Relaxed structures: In2GaP3

Shear strain was applied to In2GaP3 between [010] and [100]. The strain is the decrease of the right angle between them, in hundredths of a radian. Indices refer to the conventional cell of the ordered crystal (Imm2). On the cubic axes of the simpler crystal in which Ga and In aren't told apart, [010] is of the type <110> and [100] is of the type <110>. Only the atoms relaxed in the strained cells.

In2GaP3 (Imm2), +1.12% shear strain between [010] and [100], relaxed in PBEsol (Quantum ESPRESSO):
{"group": "C2", "cell": {"a": 12.751, "b": 5.739, "c": 4.04, "beta": 107.83}, "sites": [["Ga", "2a", 0, 0.0011, 0], ["In", "4c", 0.164, 0.5004, 0.6636], ["P", "2b", 0, 0.7758, 0.5], ["P", "4c", 0.1589, 0.2362, 0.1586]]}

In2GaP3 (Imm2), +2.25% shear strain between [010] and [100], relaxed in PBEsol (Quantum ESPRESSO):
{"group": "C2", "cell": {"a": 12.708, "b": 5.739, "c": 4.04, "beta": 107.24}, "sites": [["Ga", "2a", 0, 0.0011, 0], ["In", "4c", 0.164, 0.5004, 0.6632], ["P", "2b", 0, 0.7758, 0.5], ["P", "4c", 0.1589, 0.2362, 0.1582]]}

In2GaP3 (Imm2), +3.38% shear strain between [010] and [100], relaxed in PBEsol (Quantum ESPRESSO):
{"group": "C2", "cell": {"a": 12.666, "b": 5.739, "c": 4.04, "beta": 106.66}, "sites": [["Ga", "2a", 0, 0.0011, 0], ["In", "4c", 0.164, 0.5004, 0.6628], ["P", "2b", 0, 0.7758, 0.5], ["P", "4c", 0.1589, 0.2362, 0.1578]]}
